Relaxed structures: Ba6IrPt

Films of Ba6IrPt were cut with (10-10) or (11-20) faces. Each has the bulk's composition, and bare surfaces. The in-plane lattice was held at the bulk's, and all atoms relaxed.

The (10-10) surface of Ba6IrPt (R-3), 11.0 Å film, relaxed in r2SCAN:
40
Lattice="7.8097 0 0 0 22.1729 0 0 0 22.0451" pbc="T T F"
Ba 5.626 8.588 6.294
Ba 2.262 19.271 6.499
Ba 2.206 5.635 6.997
Ba 5.995 16.464 7.004
Ba 7.429 1.366 7.256
Ba 1.972 14.72 7.343
Ba 6.153 5.059 8.174
Ir 4.21 7.286 8.443
Pt 3.522 17.504 8.528
Ba 3.255 1.651 8.618
Ba 2.316 9.684 8.769
Ba 5.825 12.477 8.849
Ir 7.481 14.866 9.137
Pt 0.771 3.429 9.412
Ba 5.371 19.926 9.534
Ba 0.955 17.203 10.173
Ba 1.444 20.689 10.648
Ba 6.071 8.768 10.712
Ir 3.905 0 11.023
Ba 2.69 6.016 10.971
Pt 3.905 11.086 11.023
Ba 5.12 16.157 11.074
Ba 1.739 13.405 11.334
Ba 6.366 1.484 11.397
Ba 6.855 4.97 11.873
Ba 2.439 2.247 12.511
Pt 7.039 18.743 12.633
Ir 0.329 7.307 12.909
Ba 1.985 9.696 13.196
Ba 5.494 12.489 13.276
Ba 4.555 20.522 13.428
Pt 4.288 4.669 13.517
Ir 3.6 14.887 13.602
Ba 1.657 17.114 13.871
Ba 5.838 7.453 14.702
Ba 0.381 20.807 14.789
Ba 1.815 5.709 15.041
Ba 5.604 16.538 15.048
Ba 5.548 2.902 15.546
Ba 2.184 13.585 15.751

The (10-10) surface of Ba6IrPt (R-3), 11.0 Å film, relaxed in PBEsol:
40
Lattice="7.6194 0 0 0 21.6517 0 0 0 22.0451" pbc="T T F"
Ba 5.46 8.364 6.389
Ba 2.254 18.817 6.594
Ba 5.963 16.071 7.029
Ba 2.021 5.489 7.112
Ba 7.246 1.257 7.377
Ba 2.044 14.321 7.398
Ba 5.886 4.854 8.245
Ir 4.042 7.114 8.51
Pt 3.509 17.013 8.525
Ba 3.206 1.606 8.637
Ba 2.204 9.501 8.81
Ba 5.694 12.137 8.866
Ir 7.36 14.471 9.15
Pt 0.734 3.33 9.446
Ba 5.251 19.419 9.584
Ba 0.99 16.811 10.172
Ba 1.354 20.234 10.648
Ba 5.913 8.53 10.707
Ir 3.81 0 11.023
Ba 2.563 5.921 11.01
Pt 3.81 10.826 11.023
Ba 5.056 15.73 11.035
Ba 1.706 13.121 11.339
Ba 6.265 1.418 11.397
Ba 6.629 4.841 11.873
Ba 2.368 2.232 12.461
Pt 6.885 18.321 12.599
Ir 0.26 7.181 12.896
Ba 1.925 9.515 13.18
Ba 5.415 12.151 13.235
Ba 4.413 20.046 13.408
Pt 4.11 4.638 13.52
Ir 3.577 14.537 13.535
Ba 1.733 16.797 13.8
Ba 5.576 7.331 14.647
Ba 0.373 20.395 14.668
Ba 5.598 16.162 14.934
Ba 1.657 5.58 15.016
Ba 5.366 2.835 15.451
Ba 2.159 13.288 15.656
